Relaxed structures: WMoTe4

One point defect at a time was put into WMoTe4: Te-on-Mo antisite; Te vacancy (next to 3 W); Li interstitial. The perfect cell has 24 atoms. Its lattice was held, and the atoms relaxed.

A neutral Te-on-Mo antisite in WMoTe4 (P-6m2), 24-atom cell, relaxed in rVV10:
{"group": "Amm2", "cell": {"a": 14.242, "b": 7.195, "c": 12.463}, "sites": [["Mo", "2b", 0.5, 0, 0.7002], ["Mo", "4e", 0.5, 0.1976, 0.9192], ["Te", "2b", 0.5, 0, 0.1107], ["Te", "4c", 0.1279, 0, 0.1676], ["Te", "4c", 0.1309, 0, 0.6691], ["Te", "4c", 0.3341, 0, 0.9687], ["Te", "4c", 0.388, 0, 0.5108], ["Te", "8f", 0.1264, 0.246, 0.418], ["Te", "8f", 0.3653, 0.2482, 0.7616], ["W", "2a", 0, 0, 0.001], ["W", "2a", 0, 0, 0.5055], ["W", "4d", 0, 0.2479, 0.7499]]}
